Relaxed structures: WTiO4

Biaxial strain was applied to WTiO4 in the (100) plane. Positive strain is tensile. Indices refer to the conventional cell of the ordered crystal (Cmmm). On the tetragonal axes of the simpler crystal in which Ti and W aren't told apart, (100) is of the type {110}. The atoms and the rest of the lattice relaxed, so that the only stress is the imposed one.

WTiO4 (Cmmm), -0.5% biaxial strain in the (100) plane, relaxed in PBEsol:
{"group": "Cmmm", "cell": {"a": 6.634, "b": 6.817, "c": 2.821}, "sites": [["O", "4g", 0.2058, 0, 0], ["O", "4j", 0, 0.2904, 0.5], ["Ti", "2d", 0, 0, 0.5], ["W", "2b", 0, 0.5, 0]]}

WTiO4 (Cmmm), -1% biaxial strain in the (100) plane, relaxed in PBEsol:
{"group": "Cmmm", "cell": {"a": 6.647, "b": 6.782, "c": 2.806}, "sites": [["O", "4g", 0.2065, 0, 0], ["O", "4j", 0, 0.2897, 0.5], ["Ti", "2d", 0, 0, 0.5], ["W", "2b", 0, 0.5, 0]]}

WTiO4 (Cmmm), -1.5% biaxial strain in the (100) plane, relaxed in PBEsol (doubtful):
{"group": "Cmmm", "cell": {"a": 6.659, "b": 6.748, "c": 2.792}, "sites": [["O", "4g", 0.2071, 0, 0], ["O", "4j", 0, 0.289, 0.5], ["Ti", "2d", 0, 0, 0.5], ["W", "2b", 0, 0.5, 0]]}

WTiO4 (Cmmm), -1.5% biaxial strain in the (100) plane, other dimensions held, relaxed in PBEsol:
{"group": "Cmmm", "cell": {"a": 6.622, "b": 6.748, "c": 2.792}, "sites": [["O", "4g", 0.2065, 0, 0], ["O", "4j", 0, 0.2889, 0.5], ["Ti", "2d", 0, 0, 0.5], ["W", "2b", 0, 0.5, 0]]}
